Relaxed structures: Ge2Si

One point defect at a time was put into Ge2Si: Ge-on-Si antisite (site 1 of 4); Ge vacancy (site 1 of 8); Ge vacancy (site 4 of 8). The perfect cell has 72 atoms. Its lattice was held, and the atoms relaxed.

Ge2Si (Cm), relaxed in r2SCAN:
{"group": "Cm", "cell": {"a": 20.428, "b": 3.939, "c": 6.499, "beta": 90.01}, "sites": [["Ge", "2a", 0.0567, 0.5, 0.4333], ["Ge", "2a", 0.1091, 0, 0.9329], ["Ge", "2a", 0.221, 0, 0.4404], ["Ge", "2a", 0.2217, 0, 0.0628], ["Ge", "2a", 0.2794, 0.5, 0.5624], ["Ge", "2a", 0.2799, 0.5, 0.9403], ["Ge", "2a", 0.4434, 0, 0.561], ["Ge", "2a", 0.4441, 0, 0.942], ["Si", "2a", 0.0552, 0.5, 0.0609], ["Si", "2a", 0.1105, 0, 0.5614], ["Si", "2a", 0.3893, 0.5, 0.4338], ["Si", "2a", 0.3897, 0.5, 0.0689]]}

Ge2Si (Cm), relaxed in PBEsol:
{"group": "Cm", "cell": {"a": 20.408, "b": 3.938, "c": 6.488, "beta": 90.01}, "sites": [["Ge", "2a", 0.0567, 0.5, 0.4333], ["Ge", "2a", 0.1089, 0, 0.933], ["Ge", "2a", 0.221, 0, 0.4407], ["Ge", "2a", 0.2216, 0, 0.0626], ["Ge", "2a", 0.2796, 0.5, 0.5622], ["Ge", "2a", 0.28, 0.5, 0.9406], ["Ge", "2a", 0.4434, 0, 0.5609], ["Ge", "2a", 0.4441, 0, 0.9422], ["Si", "2a", 0.0552, 0.5, 0.0608], ["Si", "2a", 0.1104, 0, 0.5613], ["Si", "2a", 0.3894, 0.5, 0.4337], ["Si", "2a", 0.3898, 0.5, 0.069]]}

Ge2Si (Cm), relaxed in r2SCAN+rVV10:
{"group": "Cm", "cell": {"a": 20.368, "b": 3.928, "c": 6.483, "beta": 90.01}, "sites": [["Ge", "2a", 0.0567, 0.5, 0.4333], ["Ge", "2a", 0.1091, 0, 0.9329], ["Ge", "2a", 0.221, 0, 0.4403], ["Ge", "2a", 0.2217, 0, 0.0628], ["Ge", "2a", 0.2794, 0.5, 0.5625], ["Ge", "2a", 0.2798, 0.5, 0.9402], ["Ge", "2a", 0.4434, 0, 0.5611], ["Ge", "2a", 0.4441, 0, 0.9419], ["Si", "2a", 0.0552, 0.5, 0.061], ["Si", "2a", 0.1105, 0, 0.5615], ["Si", "2a", 0.3893, 0.5, 0.4338], ["Si", "2a", 0.3897, 0.5, 0.0688]]}

A neutral Ge-on-Si antisite (site 1 of 4) in Ge2Si (Cm), 72-atom cell, relaxed in r2SCAN:
72
Lattice="0 -11.817 0 0.0011 0 -12.9981 10.2136 -5.9085 6.4982" pbc="T T T"
Ge 1.158 -5.909 -10.182
Ge 1.158 -1.969 -10.182
Ge 1.158 -9.847 -10.141
Si 2.257 -3.939 -9.351
Ge 5.708 -13.786 -9.343
Si 2.26 -11.822 -9.34
Ge 5.71 -9.847 -9.345
Si 2.26 -7.873 -9.34
Ge 5.708 -5.909 -9.343
Ge 9.036 -15.756 -6.889
Ge 5.712 -13.784 -6.889
Ge 2.229 -11.819 -6.927
Ge 9.074 -11.817 -6.877
Ge 5.719 -9.847 -6.89
Ge 2.229 -7.876 -6.927
Ge 9.074 -7.877 -6.877
Ge 5.712 -5.911 -6.889
Ge 2.229 -3.939 -6.936
Si 7.953 -13.782 -6.053
Ge 4.529 -11.815 -6.092
Si 1.129 -9.847 -6.1
Si 7.962 -9.847 -6.054
Ge 4.529 -7.88 -6.092
Si 1.127 -5.906 -6.104
Si 7.953 -5.913 -6.053
Ge 4.529 -3.939 -6.092
Si 1.127 -1.972 -6.104
Si 7.952 -13.787 -3.681
Ge 1.157 -9.847 -3.678
Si 7.952 -9.847 -3.682
Ge 1.156 -5.906 -3.686
Si 7.952 -5.908 -3.681
Ge 1.156 -1.972 -3.686
Ge 4.518 -11.817 -3.641
Ge 4.518 -7.878 -3.641
Ge 4.514 -3.939 -3.638
Si 2.26 -11.822 -2.858
Ge 9.058 -11.817 -2.855
Si 2.26 -7.873 -2.858
Ge 9.058 -7.878 -2.855
Ge 9.053 -15.756 -2.845
Ge 5.709 -13.787 -2.844
Ge 5.709 -9.847 -2.844
Ge 5.709 -5.908 -2.844
Si 2.257 -3.939 -2.85
Ge 9.073 -15.756 -0.371
Ge 5.724 -13.789 -0.39
Ge 2.248 -11.848 -0.448
Ge 9.073 -11.817 -0.379
Ge 5.718 -9.847 -0.389
Ge 9.073 -7.878 -0.379
Ge 2.248 -7.847 -0.448
Ge 5.724 -5.906 -0.39
Ge 2.228 -3.939 -0.435
Si 7.964 -13.786 0.446
Ge 4.537 -11.822 0.407
Ge 1.129 -9.847 0.399
Si 7.962 -9.847 0.445
Ge 4.537 -7.873 0.407
Si 1.129 -5.903 0.396
Si 7.964 -5.909 0.446
Ge 4.53 -3.939 0.407
Si 1.129 -1.975 0.396
Si 7.95 -13.784 2.815
Si 7.952 -9.847 2.817
Si 7.95 -5.911 2.815
Ge 4.514 -11.817 2.861
Ge 4.514 -7.878 2.861
Ge 4.514 -3.939 2.86
Ge 9.051 -15.756 3.639
Ge 9.057 -11.817 3.645
Ge 9.057 -7.878 3.645

A neutral Ge-on-Si antisite (site 1 of 4) in Ge2Si (Cm), 72-atom cell, relaxed in PBEsol:
72
Lattice="0 -11.8153 0 0.0015 0 -12.9759 10.2034 -5.9076 6.4868" pbc="T T T"
Ge 1.16 -5.909 -10.166
Ge 1.16 -1.968 -10.166
Ge 1.16 -9.846 -10.12
Ge 5.705 -13.784 -9.328
Si 2.258 -11.821 -9.324
Ge 5.707 -9.846 -9.33
Si 2.258 -7.872 -9.324
Ge 5.705 -5.908 -9.328
Si 2.255 -3.938 -9.337
Ge 9.023 -15.754 -6.877
Ge 5.707 -13.781 -6.874
Ge 2.223 -11.818 -6.916
Ge 9.065 -11.816 -6.863
Ge 5.715 -9.846 -6.876
Ge 2.223 -7.874 -6.916
Ge 9.065 -7.876 -6.863
Ge 5.707 -5.911 -6.874
Ge 2.223 -3.938 -6.927
Ge 4.523 -11.813 -6.082
Si 1.127 -9.846 -6.092
Ge 4.523 -7.879 -6.082
Si 1.125 -5.904 -6.096
Ge 4.523 -3.938 -6.082
Si 1.125 -1.973 -6.096
Si 7.945 -13.78 -6.042
Si 7.956 -9.846 -6.044
Si 7.945 -5.912 -6.042
Si 7.946 -13.785 -3.675
Ge 1.158 -9.846 -3.672
Si 7.945 -9.846 -3.677
Ge 1.158 -5.904 -3.681
Si 7.946 -5.907 -3.675
Ge 1.158 -1.973 -3.681
Ge 4.513 -11.816 -3.632
Ge 4.513 -7.877 -3.632
Ge 4.51 -3.938 -3.629
Si 2.258 -11.821 -2.855
Ge 9.049 -11.815 -2.851
Si 2.258 -7.872 -2.855
Ge 9.049 -7.877 -2.851
Ge 9.044 -15.754 -2.84
Ge 5.706 -13.785 -2.84
Ge 5.705 -9.846 -2.84
Ge 5.706 -5.907 -2.84
Si 2.255 -3.938 -2.845
Ge 2.243 -11.848 -0.451
Ge 2.243 -7.844 -0.451
Ge 9.063 -15.754 -0.368
Ge 5.721 -13.788 -0.386
Ge 9.063 -11.815 -0.377
Ge 5.714 -9.846 -0.386
Ge 9.063 -7.877 -0.377
Ge 5.721 -5.904 -0.386
Ge 2.221 -3.938 -0.435
Si 7.958 -13.784 0.446
Ge 4.532 -11.821 0.406
Ge 1.127 -9.846 0.398
Si 7.955 -9.846 0.445
Ge 4.532 -7.871 0.406
Si 1.128 -5.902 0.393
Si 7.958 -5.908 0.446
Ge 4.523 -3.938 0.405
Si 1.128 -1.974 0.393
Si 7.943 -13.782 2.81
Si 7.946 -9.846 2.812
Si 7.943 -5.91 2.81
Ge 4.509 -11.815 2.858
Ge 4.509 -7.877 2.858
Ge 4.509 -3.938 2.858
Ge 9.041 -15.754 3.63
Ge 9.048 -11.816 3.638
Ge 9.048 -7.876 3.638

A neutral Ge-on-Si antisite (site 1 of 4) in Ge2Si (Cm), 72-atom cell, relaxed in r2SCAN+rVV10:
72
Lattice="0 -11.783 0 0.0012 0 -12.9651 10.1834 -5.8915 6.4816" pbc="T T T"
Ge 1.155 -5.893 -10.157
Ge 1.155 -1.963 -10.157
Ge 1.155 -9.819 -10.114
Ge 5.691 -13.746 -9.32
Si 2.253 -11.788 -9.316
Ge 5.692 -9.819 -9.322
Si 2.253 -7.851 -9.316
Ge 5.691 -5.892 -9.32
Si 2.25 -3.928 -9.328
Ge 9.008 -15.711 -6.873
Ge 5.695 -13.744 -6.872
Ge 2.221 -11.785 -6.912
Ge 9.046 -11.784 -6.861
Ge 5.701 -9.819 -6.873
Ge 2.221 -7.853 -6.912
Ge 9.046 -7.854 -6.861
Ge 5.695 -5.895 -6.872
Ge 2.222 -3.928 -6.922
Ge 4.515 -11.781 -6.076
Si 1.127 -9.819 -6.084
Ge 4.515 -7.858 -6.076
Si 1.126 -5.888 -6.088
Ge 4.515 -3.928 -6.076
Si 1.126 -1.967 -6.088
Si 7.93 -13.743 -6.037
Si 7.94 -9.819 -6.038
Si 7.93 -5.895 -6.037
Si 7.93 -13.748 -3.67
Ge 1.154 -9.819 -3.668
Si 7.929 -9.819 -3.672
Ge 1.154 -5.888 -3.677
Si 7.93 -5.891 -3.67
Ge 1.154 -1.967 -3.677
Ge 4.504 -11.783 -3.63
Ge 4.504 -7.855 -3.63
Ge 4.501 -3.928 -3.627
Si 2.252 -11.788 -2.851
Si 2.252 -7.851 -2.851
Ge 9.027 -15.711 -2.837
Ge 5.692 -13.747 -2.837
Ge 9.031 -11.783 -2.847
Ge 5.691 -9.819 -2.837
Ge 9.031 -7.856 -2.847
Ge 5.692 -5.891 -2.837
Si 2.25 -3.928 -2.842
Ge 9.047 -15.711 -0.372
Ge 5.706 -13.75 -0.389
Ge 2.241 -11.813 -0.45
Ge 9.046 -11.782 -0.381
Ge 5.699 -9.819 -0.389
Ge 9.046 -7.856 -0.381
Ge 2.241 -7.825 -0.45
Ge 5.706 -5.888 -0.389
Ge 2.221 -3.928 -0.435
Si 7.941 -13.746 0.446
Ge 4.524 -11.788 0.407
Ge 1.126 -9.819 0.399
Si 7.938 -9.819 0.445
Ge 4.524 -7.85 0.407
Si 1.126 -5.887 0.395
Si 7.941 -5.892 0.446
Ge 4.516 -3.928 0.406
Si 1.126 -1.968 0.395
Si 7.927 -13.745 2.811
Si 7.93 -9.819 2.812
Si 7.927 -5.894 2.811
Ge 4.5 -11.783 2.855
Ge 4.5 -7.856 2.855
Ge 4.501 -3.928 2.854
Ge 9.026 -15.711 3.631
Ge 9.032 -11.783 3.638
Ge 9.032 -7.855 3.638

A neutral Ge vacancy (site 4 of 8) in Ge2Si (Cm), 72-atom cell, relaxed in r2SCAN:
71
Lattice="0 -11.817 0 0.0011 0 -12.9981 10.2136 -5.9085 6.4982" pbc="T T T"
Ge 1.169 -9.847 -10.187
Ge 1.146 -5.909 -10.18
Ge 1.146 -1.969 -10.18
Ge 4.541 -11.774 -10.088
Ge 4.541 -7.921 -10.088
Si 2.25 -3.939 -9.354
Ge 5.706 -13.786 -9.336
Si 2.262 -11.818 -9.344
Si 2.262 -7.877 -9.344
Ge 5.706 -5.909 -9.336
Ge 5.676 -9.847 -9.03
Ge 9.088 -15.756 -6.889
Ge 5.71 -13.745 -6.882
Ge 2.337 -11.786 -6.926
Ge 8.978 -11.778 -6.872
Ge 2.337 -7.909 -6.926
Ge 8.978 -7.917 -6.872
Ge 5.71 -5.95 -6.882
Ge 2.23 -3.939 -6.934
Ge 4.766 -11.538 -6.209
Ge 4.766 -8.157 -6.209
Si 7.956 -13.801 -6.063
Si 1.166 -9.847 -6.118
Si 7.707 -9.847 -6.071
Si 1.171 -5.932 -6.106
Si 7.956 -5.894 -6.063
Ge 4.521 -3.939 -6.084
Si 1.171 -1.946 -6.106
Si 7.949 -13.794 -3.687
Ge 4.529 -11.8 -3.725
Ge 1.161 -9.847 -3.693
Si 7.908 -9.847 -3.701
Ge 4.529 -7.895 -3.725
Ge 1.149 -5.911 -3.682
Si 7.949 -5.901 -3.687
Ge 1.149 -1.967 -3.682
Ge 4.503 -3.939 -3.635
Ge 9.066 -15.756 -2.86
Ge 5.698 -13.767 -2.866
Si 2.279 -11.812 -2.877
Ge 9.035 -11.81 -2.863
Si 2.279 -7.882 -2.877
Ge 9.035 -7.885 -2.863
Ge 5.698 -5.928 -2.866
Si 2.245 -3.939 -2.852
Ge 5.678 -9.847 -2.809
Ge 9.094 -15.756 -0.384
Ge 5.717 -13.777 -0.394
Ge 2.221 -11.83 -0.444
Ge 9.084 -11.817 -0.368
Ge 5.705 -9.847 -0.365
Ge 2.221 -7.865 -0.444
Ge 9.084 -7.878 -0.368
Ge 5.717 -5.918 -0.394
Ge 2.207 -3.939 -0.437
Si 7.969 -13.791 0.442
Ge 4.526 -11.821 0.439
Si 1.139 -9.847 0.384
Ge 4.526 -7.874 0.439
Si 1.079 -5.89 0.394
Si 7.969 -5.904 0.442
Ge 4.524 -3.939 0.4
Si 1.079 -1.988 0.394
Si 7.955 -9.847 0.484
Si 7.945 -13.785 2.817
Si 7.945 -5.91 2.817
Si 7.869 -9.847 2.88
Ge 4.51 -3.939 2.859
Ge 9.059 -15.756 3.634
Ge 9.037 -11.809 3.648
Ge 9.037 -7.886 3.648

A neutral Ge vacancy (site 4 of 8) in Ge2Si (Cm), 72-atom cell, relaxed in PBEsol:
71
Lattice="0 -11.8153 0 0.0015 0 -12.9759 10.2034 -5.9076 6.4868" pbc="T T T"
Ge 1.172 -9.846 -10.167
Ge 1.146 -5.911 -10.164
Ge 1.146 -1.966 -10.164
Ge 4.555 -11.743 -10.051
Ge 4.555 -7.949 -10.051
Ge 5.7 -13.779 -9.312
Si 2.267 -11.814 -9.323
Si 2.267 -7.878 -9.323
Ge 5.7 -5.913 -9.312
Si 2.244 -3.938 -9.338
Ge 5.697 -9.846 -8.891
Ge 9.077 -15.754 -6.879
Ge 5.694 -13.718 -6.857
Ge 2.366 -11.78 -6.904
Ge 8.942 -11.751 -6.851
Ge 2.366 -7.912 -6.904
Ge 8.942 -7.941 -6.851
Ge 5.694 -5.974 -6.857
Ge 2.225 -3.938 -6.921
Ge 4.826 -11.43 -6.231
Ge 4.826 -8.262 -6.231
Si 7.947 -13.794 -6.057
Si 1.179 -9.846 -6.107
Si 7.551 -9.846 -6.117
Si 1.179 -5.938 -6.098
Si 7.947 -5.898 -6.057
Ge 4.518 -3.938 -6.077
Si 1.179 -1.939 -6.098
Si 7.941 -13.791 -3.685
Ge 4.524 -11.791 -3.746
Ge 1.16 -9.846 -3.685
Si 7.881 -9.846 -3.735
Ge 4.524 -7.901 -3.746
Ge 1.146 -5.911 -3.675
Si 7.941 -5.901 -3.685
Ge 1.146 -1.966 -3.675
Ge 4.497 -3.938 -3.627
Ge 9.057 -15.754 -2.857
Ge 5.689 -13.758 -2.868
Si 2.281 -11.811 -2.876
Ge 9.017 -11.799 -2.871
Si 2.281 -7.881 -2.876
Ge 9.017 -7.893 -2.871
Ge 5.689 -5.935 -2.868
Ge 5.67 -9.846 -2.801
Si 2.238 -3.938 -2.848
Ge 9.092 -15.754 -0.384
Ge 5.715 -13.772 -0.395
Ge 2.216 -11.833 -0.443
Ge 9.081 -11.815 -0.375
Ge 5.706 -9.846 -0.36
Ge 2.216 -7.859 -0.443
Ge 9.081 -7.877 -0.375
Ge 5.715 -5.92 -0.395
Ge 2.2 -3.938 -0.435
Si 7.967 -13.787 0.44
Si 1.141 -9.846 0.381
Si 1.062 -5.885 0.39
Si 7.967 -5.905 0.44
Ge 4.519 -3.938 0.399
Si 1.062 -1.992 0.39
Ge 4.522 -11.817 0.451
Si 7.956 -9.846 0.49
Ge 4.522 -7.875 0.451
Si 7.936 -13.78 2.812
Si 7.936 -5.912 2.812
Si 7.845 -9.846 2.879
Ge 4.504 -3.938 2.859
Ge 9.046 -15.754 3.625
Ge 9.022 -11.804 3.646
Ge 9.022 -7.888 3.646

A neutral Ge vacancy (site 4 of 8) in Ge2Si (Cm), 72-atom cell, relaxed in r2SCAN+rVV10:
71
Lattice="0 -11.783 0 0.0012 0 -12.9651 10.1834 -5.8915 6.4816" pbc="T T T"
Ge 1.168 -9.819 -10.16
Ge 1.141 -5.892 -10.155
Ge 1.141 -1.963 -10.155
Ge 4.532 -11.735 -10.06
Ge 4.532 -7.903 -10.06
Ge 5.689 -13.746 -9.311
Si 2.258 -11.785 -9.319
Si 2.258 -7.854 -9.319
Ge 5.689 -5.892 -9.311
Si 2.242 -3.928 -9.33
Ge 5.66 -9.819 -8.981
Ge 9.064 -15.711 -6.874
Ge 5.691 -13.704 -6.863
Ge 2.346 -11.75 -6.906
Ge 8.938 -11.734 -6.852
Ge 2.346 -7.889 -6.906
Ge 8.938 -7.904 -6.852
Ge 5.691 -5.935 -6.863
Ge 2.223 -3.928 -6.916
Ge 4.778 -11.481 -6.2
Ge 4.778 -8.157 -6.2
Si 1.17 -9.819 -6.101
Si 7.622 -9.819 -6.069
Si 1.173 -5.918 -6.09
Ge 4.506 -3.928 -6.068
Si 1.173 -1.937 -6.09
Si 7.933 -13.762 -6.05
Si 7.933 -5.877 -6.05
Si 7.926 -13.755 -3.678
Ge 4.517 -11.764 -3.721
Ge 1.158 -9.819 -3.683
Si 7.877 -9.819 -3.699
Ge 4.517 -7.874 -3.721
Ge 1.144 -5.894 -3.672
Si 7.926 -5.883 -3.678
Ge 1.144 -1.962 -3.672
Ge 4.489 -3.928 -3.625
Ge 9.041 -15.711 -2.852
Ge 5.68 -13.727 -2.86
Si 2.274 -11.78 -2.871
Ge 9.006 -11.773 -2.858
Si 2.274 -7.859 -2.871
Ge 9.006 -7.865 -2.858
Ge 5.68 -5.912 -2.86
Ge 5.659 -9.819 -2.797
Si 2.237 -3.928 -2.843
Ge 9.073 -15.711 -0.385
Ge 5.701 -13.738 -0.395
Ge 2.214 -11.8 -0.443
Ge 9.06 -11.784 -0.37
Ge 5.687 -9.819 -0.362
Ge 9.06 -7.854 -0.37
Ge 2.214 -7.839 -0.443
Ge 5.701 -5.901 -0.395
Ge 2.199 -3.928 -0.435
Si 7.948 -13.752 0.439
Ge 4.513 -11.788 0.441
Si 1.14 -9.819 0.382
Ge 4.513 -7.85 0.441
Si 1.067 -5.87 0.393
Si 7.948 -5.887 0.439
Ge 4.509 -3.928 0.398
Si 1.067 -1.985 0.393
Si 7.933 -9.819 0.484
Si 7.922 -13.745 2.809
Si 7.922 -5.893 2.809
Si 7.839 -9.819 2.875
Ge 4.496 -3.928 2.851
Ge 9.033 -15.711 3.624
Ge 9.008 -11.774 3.641
Ge 9.008 -7.864 3.641
